Relaxed structures: Hf2MnS4

In Hf2MnS4, every S atom was replaced by Se or Te. Each began in the structure of Hf2MnS4, and the atoms and the lattice relaxed within its symmetry.

Hf2MnS4 (C2/m), spin-polarized, relaxed in PBEsol (VASP):
{"group": "C2/m", "cell": {"a": 13.207, "b": 3.492, "c": 6.07, "beta": 116.78}, "sites": [["Hf", "4i", 0.2465, 0.5, 0.7521], ["Mn", "2a", 0, 0, 0], ["S", "4i", 0.1177, 0, 0.7892], ["S", "4i", 0.1199, 0.5, 0.2877]]}

Hf2MnSe4 (C2/m), spin-polarized, relaxed in PBEsol (VASP):
{"group": "C2/m", "cell": {"a": 13.835, "b": 3.657, "c": 6.346, "beta": 116.89}, "sites": [["Hf", "4i", 0.2488, 0, 0.2371], ["Mn", "2a", 0, 0, 0], ["Se", "4i", 0.1155, 0, 0.7777], ["Se", "4i", 0.1192, 0.5, 0.2932]]}

Hf2MnTe4 (C2/m), spin-polarized, relaxed in PBEsol (VASP):
{"group": "C2/m", "cell": {"a": 14.664, "b": 3.905, "c": 6.844, "beta": 117.73}, "sites": [["Hf", "4i", 0.246, 0, 0.2217], ["Mn", "2a", 0, 0, 0], ["Te", "4i", 0.109, 0, 0.7647], ["Te", "4i", 0.1204, 0.5, 0.2967]]}

Hf2MnSe4 (C2/m), held on the lattice of Hf2MnS4, spin-polarized, relaxed in r2SCAN (VASP):
{"group": "C2/m", "cell": {"a": 13.588, "b": 3.567, "c": 6.178, "beta": 116.71}, "sites": [["Hf", "4i", 0.2491, 0, 0.235], ["Mn", "2a", 0, 0, 0], ["Se", "4i", 0.1121, 0, 0.7689], ["Se", "4i", 0.119, 0.5, 0.2959]]}

Hf2MnSe4 (C2/m), held on the lattice of Hf2MnS4, spin-polarized, relaxed in PBEsol (VASP):
{"group": "C2/m", "cell": {"a": 13.206, "b": 3.492, "c": 6.071, "beta": 116.79}, "sites": [["Hf", "4i", 0.2487, 0, 0.2392], ["Mn", "2a", 0, 0, 0], ["Se", "4i", 0.1074, 0, 0.7661], ["Se", "4i", 0.1113, 0.5, 0.2918]]}
